Trigonal TaSi2C3 from first principles

This crystal was derived from MoSi2C3 (P3m1; itself made from SiC by substitution) by replacing Mo by Ta.

Method
The geometry is from PBEsol (Quantum ESPRESSO, 80 Ry cutoff) under symmetry constraints. Values from the machine-learned potential PET-OMat-S and PBE (VASP) follow a separate relaxation.

Computing times, on virtual CPUs of a shared server
Method | k-points | One run
PBEsol (Quantum ESPRESSO) | 12×12×2 | 4.8 min on 8 CPUs
PBE (VASP) | 12×12×2 | not given
TPSS (Quantum ESPRESSO) | 12×12×2 | 11 min on 8 CPUs
PET-OMat-S | n/a | under 1 s on 1 CPU
One run is the wall time to compute the 12-atom cell from scratch, at fixed geometry with those k-points, plus any analysis of its bands, orbitals and charges, which differs between methods.

The density of states is a broadened average over interpolated bands, and can be 20% or more from the value at the Fermi level itself. The orbitals' densities at the program's own Fermi level add up to more than the PBEsol density of states. Two such values in three are over 10% too low, and some by half. The formation energy's elemental references include diamond-cubic C.

Structure
The crystal is trigonal (P3m1). Its primitive cell in POSCAR format:
TaSi2C3
1.0
1.5814 -2.7391 0
-3.1629 0 0
0 0 -15.9804
C Si Ta
6 4 2
Direct
0.3333 0.6667 0.135
0.3333 0.6667 0.603
0.6667 0.3333 0.2911
0 0 0.7901
0 0 0.4478
0.6667 0.3333 0.9792
0.6667 0.3333 0.1718
0 0 0.3284
0.3333 0.6667 0.4857
0.3333 0.6667 0.0149
0 0 0.6618
0.6667 0.3333 0.8451

Stability
At 0 K, PET-OMat-S finds no imaginary vibration in a supercell of 48 atoms.

Properties
Method | Formation energy (eV/atom) | Volume per atom (Å³) | Bulk modulus (GPa) | Density of states within 0.4 eV of E_F (states/eV per atom)
PBEsol | −0.076 | 11.54 | n/a | 0.20
PET-OMat-S | −0.077 | 11.75 | 197 | n/a
PBE | −0.082 | 11.78 | n/a | 0.20

It has no band gap in PBEsol, and the states at the Fermi level are mainly Ta d.